Relaxed structures: ZnSiP2

Biaxial strain was applied to ZnSiP2 in the (110) plane. Positive strain is tensile. The atoms and the rest of the lattice relaxed, so that the only stress is the imposed one.

ZnSiP2 (I-42d), relaxed in N12 (VASP):
{"group": "I-42d", "cell": {"a": 5.333, "c": 10.344}, "sites": [["P", "8d", 0.2307, 0.75, 0.625], ["Si", "4b", 0, 0, 0.5], ["Zn", "4a", 0, 0, 0]]}

ZnSiP2 (I-42d), -0.8% biaxial strain in the (110) plane, relaxed in HSE06 (our DFT code):
{"group": "Fdd2", "cell": {"a": 7.58, "b": 7.677, "c": 10.381}, "sites": [["P", "16b", 0.0096, 0.24, 0.8745], ["Si", "8a", 0, 0, 0.7504], ["Zn", "8a", 0, 0, 0.2506]]}

ZnSiP2 (I-42d), -0.8% biaxial strain in the (110) plane, relaxed in PBEsol (our DFT code):
{"group": "Fdd2", "cell": {"a": 7.51, "b": 7.607, "c": 10.362}, "sites": [["P", "16b", 0.007, 0.2427, 0.8745], ["Si", "8a", 0, 0, 0.7504], ["Zn", "8a", 0, 0, 0.2507]]}

ZnSiP2 (I-42d), -0.8% biaxial strain in the (110) plane, relaxed in r2SCAN (our DFT code):
{"group": "Fdd2", "cell": {"a": 7.544, "b": 7.639, "c": 10.383}, "sites": [["P", "16b", 0.0081, 0.2585, 0.1255], ["Si", "8a", 0, 0, 0.7497], ["Zn", "8a", 0, 0, 0.2494]]}

ZnSiP2 (I-42d), -0.8% biaxial strain in the (110) plane, relaxed in N12 (VASP):
{"group": "Fdd2", "cell": {"a": 7.482, "b": 7.579, "c": 10.261}, "sites": [["P", "16b", 0.0094, 0.2597, 0.1255], ["Si", "8a", 0, 0, 0.7496], ["Zn", "8a", 0, 0, 0.2493]]}

ZnSiP2 (I-42d), -1.6% biaxial strain in the (110) plane, relaxed in HSE06 (our DFT code):
{"group": "Fdd2", "cell": {"a": 7.519, "b": 7.715, "c": 10.297}, "sites": [["P", "16b", 0.0093, 0.2399, 0.874], ["Si", "8a", 0, 0, 0.7507], ["Zn", "8a", 0, 0, 0.2513]]}

ZnSiP2 (I-42d), -1.6% biaxial strain in the (110) plane, relaxed in PBEsol (our DFT code):
{"group": "Fdd2", "cell": {"a": 7.449, "b": 7.647, "c": 10.278}, "sites": [["P", "16b", 0.0067, 0.2426, 0.8739], ["Si", "8a", 0, 0, 0.7508], ["Zn", "8a", 0, 0, 0.2515]]}

ZnSiP2 (I-42d), -1.6% biaxial strain in the (110) plane, relaxed in r2SCAN (our DFT code):
{"group": "Fdd2", "cell": {"a": 7.483, "b": 7.676, "c": 10.3}, "sites": [["P", "16b", 0.0078, 0.2415, 0.874], ["Si", "8a", 0, 0, 0.7507], ["Zn", "8a", 0, 0, 0.2513]]}

ZnSiP2 (I-42d), -1.6% biaxial strain in the (110) plane, relaxed in N12 (VASP):
{"group": "Fdd2", "cell": {"a": 7.422, "b": 7.618, "c": 10.178}, "sites": [["P", "16b", 0.0091, 0.2598, 0.1261], ["Si", "8a", 0, 0, 0.7492], ["Zn", "8a", 0, 0, 0.2486]]}

ZnSiP2 (I-42d), -2.4% biaxial strain in the (110) plane, relaxed in HSE06 (our DFT code):
{"group": "Fdd2", "cell": {"a": 7.458, "b": 7.756, "c": 10.214}, "sites": [["P", "16b", 0.009, 0.2398, 0.8734], ["Si", "8a", 0, 0, 0.7511], ["Zn", "8a", 0, 0, 0.2521]]}

ZnSiP2 (I-42d), -2.4% biaxial strain in the (110) plane, relaxed in PBEsol (our DFT code):
{"group": "Fdd2", "cell": {"a": 7.389, "b": 7.69, "c": 10.195}, "sites": [["P", "16b", 0.0065, 0.2425, 0.8732], ["Si", "8a", 0, 0, 0.7512], ["Zn", "8a", 0, 0, 0.2523]]}

ZnSiP2 (I-42d), -2.4% biaxial strain in the (110) plane, relaxed in r2SCAN (our DFT code):
{"group": "Fdd2", "cell": {"a": 7.422, "b": 7.716, "c": 10.216}, "sites": [["P", "16b", 0.0075, 0.2414, 0.8734], ["Si", "8a", 0, 0, 0.7511], ["Zn", "8a", 0, 0, 0.2521]]}

ZnSiP2 (I-42d), -2.4% biaxial strain in the (110) plane, relaxed in N12 (VASP):
{"group": "Fdd2", "cell": {"a": 7.361, "b": 7.66, "c": 10.096}, "sites": [["P", "16b", 0.0088, 0.2401, 0.8733], ["Si", "8a", 0, 0, 0.7512], ["Zn", "8a", 0, 0, 0.2522]]}

ZnSiP2 (I-42d), -2.4% biaxial strain in the (110) plane, other dimensions held, relaxed in HSE06 (our DFT code):
{"group": "Fdd2", "cell": {"a": 7.458, "b": 7.641, "c": 10.214}, "sites": [["P", "16b", 0.0088, 0.2404, 0.8739], ["Si", "8a", 0, 0, 0.7507], ["Zn", "8a", 0, 0, 0.2514]]}

ZnSiP2 (I-42d), -2.4% biaxial strain in the (110) plane, other dimensions held, relaxed in PBEsol (our DFT code):
{"group": "Fdd2", "cell": {"a": 7.389, "b": 7.57, "c": 10.195}, "sites": [["P", "16b", 0.0063, 0.243, 0.8739], ["Si", "8a", 0, 0, 0.7507], ["Zn", "8a", 0, 0, 0.2515]]}

ZnSiP2 (I-42d), -2.4% biaxial strain in the (110) plane, other dimensions held, relaxed in r2SCAN (our DFT code):
{"group": "Fdd2", "cell": {"a": 7.422, "b": 7.605, "c": 10.216}, "sites": [["P", "16b", 0.0074, 0.2419, 0.874], ["Si", "8a", 0, 0, 0.7507], ["Zn", "8a", 0, 0, 0.2514]]}

ZnSiP2 (I-42d), -2.4% biaxial strain in the (110) plane, other dimensions held, relaxed in N12 (VASP):
{"group": "Fdd2", "cell": {"a": 7.361, "b": 7.542, "c": 10.096}, "sites": [["P", "16b", 0.0087, 0.2406, 0.8739], ["Si", "8a", 0, 0, 0.7507], ["Zn", "8a", 0, 0, 0.2515]]}
